Computed properties of AuCdGa2 (Cmcm)

AuCdGa2 was derived from CuZnGa2 (P21/m) by replacing Cu by Au, then replacing Zn by Cd.

Method
We optimised the atoms and lattice with plane-wave r2SCAN, keeping the symmetry. For comparison we relaxed it with the machine-learned potential PET-OMat-S.

Computing times, on virtual CPUs of a shared Intel Xeon server
Method | k-points | One run
r2SCAN | 11×5×11 | 3.8 min on 1 CPU
r2SCAN+SOC | 11×5×11 | 80 s on 4 CPUs
HSE06 | 9×4×9 | 84 s on 8 CPUs
PET-OMat-S | n/a | under 1 s on 1 CPU
One run is the wall time to compute the 8-atom cell from scratch, at fixed geometry with those k-points, plus any analysis of its bands, orbitals and charges, which differs between methods.

The density of states is a broadened average over interpolated bands, and can be 20% or more from the value at the Fermi level itself.

Properties
Formation energy (eV/atom): r2SCAN gives −0.110, PET-OMat-S gives −0.131
Volume per atom (Å³): r2SCAN gives 18.97, PET-OMat-S gives 20.17
Bulk modulus (GPa): PET-OMat-S gives 59
Density of states at E_F (states/eV per atom): r2SCAN gives 0.30

It has no band gap in r2SCAN. It has none in HSE06 either.

Stability
At 0 K, PET-OMat-S finds no imaginary vibration in a supercell of 32 atoms.

Structure
data_AuCdGa2
_symmetry_space_group_name_H-M 'Cmcm'
_symmetry_Int_Tables_number 63
_cell_length_a 4.068
_cell_length_b 9.45
_cell_length_c 7.894
_cell_angle_alpha 90
_cell_angle_beta 90
_cell_angle_gamma 90
loop_
_atom_site_label
_atom_site_fract_x
_atom_site_fract_y
_atom_site_fract_z
Au1 0 0.2076 0.75
Cd1 0 0.079 0.25
Ga1 0 0.3643 0.0413